Relaxed structures: SnGe7Te8

One point defect at a time was put into SnGe7Te8: Te-on-Ge antisite (site 1 of 5); Te vacancy (site 3 of 6). The perfect cell has 32 atoms. Its lattice was held, and the atoms relaxed.

SnGe7Te8 (Pm), relaxed in r2SCAN:
{"group": "Pm", "cell": {"a": 6.159, "b": 8.447, "c": 8.899, "beta": 94.31}, "sites": [["Ge", "1a", 0.509, 0, 0.7374], ["Ge", "1a", 0.5104, 0, 0.2472], ["Ge", "1b", 0.5116, 0.5, 0.2427], ["Ge", "2c", 0.009, 0.2486, 0.4894], ["Ge", "2c", 0.0133, 0.2485, 0.9922], ["Sn", "1b", 0.4965, 0.5, 0.7513], ["Te", "1a", 0.9668, 0, 0.2783], ["Te", "1a", 0.9701, 0, 0.7783], ["Te", "1b", 0.9694, 0.5, 0.2787], ["Te", "1b", 0.9813, 0.5, 0.7834], ["Te", "2c", 0.4652, 0.2419, 0.5206], ["Te", "2c", 0.471, 0.2478, 0.0331]]}

SnGe7Te8 (Pm), relaxed in PBEsol:
{"group": "Pm", "cell": {"a": 6.009, "b": 8.39, "c": 8.573, "beta": 91.59}, "sites": [["Ge", "1a", 0.5037, 0, 0.7448], ["Ge", "1a", 0.5044, 0, 0.253], ["Ge", "1b", 0.5049, 0.5, 0.2475], ["Ge", "2c", 0.0031, 0.2495, 0.4951], ["Ge", "2c", 0.0051, 0.2478, 0.9977], ["Sn", "1b", 0.4954, 0.5, 0.7539], ["Te", "1a", 0.9749, 0, 0.2735], ["Te", "1a", 0.9754, 0, 0.7727], ["Te", "1b", 0.9756, 0.5, 0.2731], ["Te", "1b", 0.9853, 0.5, 0.7776], ["Te", "2c", 0.4723, 0.2413, 0.5149], ["Te", "2c", 0.4757, 0.2467, 0.0282]]}

A neutral Te-on-Ge antisite (site 1 of 5) in SnGe7Te8 (Pm), 32-atom cell, relaxed in r2SCAN:
32
Lattice="6.1593 8.4467 -0.0197 6.1593 -8.4467 -0.0197 -5.5184 0 -8.8559" pbc="T T T"
Te 0.574 6.342 -8.781
Te -2.358 -2.109 -8.598
Te 3.521 -2.086 -8.576
Te -2.599 2.094 -8.6
Te 3.56 2.077 -8.616
Ge 3.683 4.228 -6.754
Ge 3.643 -4.216 -6.725
Ge -2.509 -0.012 -6.712
Ge 3.618 0.002 -6.688
Te 0.245 0.017 -6.358
Te 6.396 0.005 -6.412
Te 0.262 4.229 -6.381
Te 0.276 -4.239 -6.342
Ge 6.524 -2.098 -4.559
Ge 0.373 -2.104 -4.52
Ge 0.321 2.053 -4.414
Ge 6.487 2.153 -4.433
Te 3.145 -6.388 -4.269
Te 3.19 -2.052 -4.271
Te 3.192 6.399 -4.292
Te 3.13 2.046 -4.226
Ge 9.497 0.025 -2.404
Ge 3.293 -0.005 -2.326
Sn 3.205 -4.216 -2.223
Te -0.022 0.182 -2.16
Te 6.205 4.029 -2.155
Sn 3.223 4.242 -2.23
Te 6.181 -4.189 -1.923
Te 6.089 -0.039 -1.948
Ge 6.268 -6.343 -0.139
Ge 6.266 2.07 -0.133
Ge 6.118 -2.097 -0.021

A neutral Te-on-Ge antisite (site 1 of 5) in SnGe7Te8 (Pm), 32-atom cell, relaxed in PBEsol:
32
Lattice="6.0077 8.3897 0.1256 6.0077 -8.3897 0.1256 -5.5909 0 -8.6885" pbc="T T T"
Ge 0.362 -2.084 -8.507
Te 0.359 6.293 -8.483
Te -2.527 -2.071 -8.394
Te -2.715 2.065 -8.416
Te 3.228 -2.058 -8.258
Te 3.294 2.062 -8.287
Ge -2.662 0.018 -6.462
Ge 3.355 -4.195 -6.367
Ge 3.387 4.193 -6.374
Ge 3.328 0.024 -6.318
Te 0.164 -4.209 -6.207
Te 0.144 0.017 -6.214
Te 0.155 4.165 -6.193
Te 6.15 0.026 -6.081
Ge 0.224 -2.105 -4.333
Ge 6.228 -2.104 -4.201
Ge 0.172 2.071 -4.23
Te 3.034 -6.35 -4.101
Te 3.067 -2.034 -4.111
Te 3.029 2.039 -4.081
Ge 6.181 2.105 -4.108
Te 3.068 6.358 -4.118
Ge 3.142 0.003 -2.115
Te -0.043 0.137 -2.095
Sn 3.059 -4.176 -2.038
Ge 9.157 0.019 -2.016
Te 6.011 4.04 -1.962
Sn 3.06 4.222 -2.038
Te 6.002 -4.177 -1.788
Te 5.949 -0.022 -1.807
Ge 6.044 -6.312 0.079
Ge 6.044 2.042 0.084

A neutral Te vacancy (site 3 of 6) in SnGe7Te8 (Pm), 32-atom cell, relaxed in r2SCAN:
31
Lattice="6.1593 8.4467 -0.0197 6.1593 -8.4467 -0.0197 -5.5184 0 -8.8559" pbc="T T T"
Ge 0.61 2.22 -8.842
Ge 0.61 6.226 -8.842
Te 3.42 2.108 -8.655
Te -2.74 -2.108 -8.635
Te 3.412 -2.048 -8.636
Te -2.748 2.048 -8.616
Ge 3.482 4.223 -6.915
Ge 3.535 -0.051 -6.764
Ge -2.624 0.051 -6.745
Te 0.166 0.025 -6.45
Te 6.325 -0.025 -6.47
Ge 0.92 4.223 -6.385
Te 0.007 -4.223 -6.345
Ge 6.527 -2.274 -4.733
Ge 0.367 2.274 -4.713
Ge 0.259 -2.033 -4.511
Ge 6.418 2.033 -4.531
Te 3.017 -6.439 -4.296
Te 3.017 -2.008 -4.296
Te 3.033 2.042 -4.18
Te 3.033 6.405 -4.18
Sn 3.112 -4.223 -2.339
Ge 9.312 -0.054 -2.209
Ge 3.153 0.054 -2.189
Sn 3.079 4.223 -2.151
Te 6.073 -4.223 -1.967
Te 6.057 4.223 -1.97
Te -0.187 -0.083 -1.906
Te 5.972 0.083 -1.926
Ge 6.191 -6.413 -0.094
Ge 6.191 -2.034 -0.094

A neutral Te vacancy (site 3 of 6) in SnGe7Te8 (Pm), 32-atom cell, relaxed in PBEsol:
31
Lattice="6.0077 8.3897 0.1256 6.0077 -8.3897 0.1256 -5.5909 0 -8.6885" pbc="T T T"
Te -2.831 -2.089 -8.456
Ge 0.353 2.199 -8.46
Ge 0.353 6.191 -8.46
Te -2.862 2.048 -8.419
Te 3.146 -2.048 -8.294
Te 3.177 2.089 -8.33
Ge -2.792 0.028 -6.504
Ge 3.237 4.195 -6.53
Ge 3.215 -0.028 -6.378
Te 0.034 0 -6.258
Te -0.089 -4.195 -6.22
Ge 0.625 4.195 -6.182
Te 6.042 0 -6.132
Ge 0.168 2.216 -4.434
Ge 6.176 -2.216 -4.308
Ge 0.134 -2.065 -4.301
Ge 6.142 2.065 -4.176
Te 2.921 -6.402 -4.134
Te 2.921 -1.988 -4.134
Te 2.91 2.023 -4.065
Te 2.91 6.367 -4.065
Sn 2.977 -4.195 -2.166
Ge 2.998 0.058 -2.018
Sn 2.957 4.195 -2.01
Te -0.159 -0.079 -1.906
Ge 9.006 -0.058 -1.893
Te 5.901 -4.195 -1.814
Te 5.849 0.079 -1.781
Te 5.899 4.195 -1.824
Ge 5.979 -6.375 0.105
Ge 5.979 -2.015 0.105
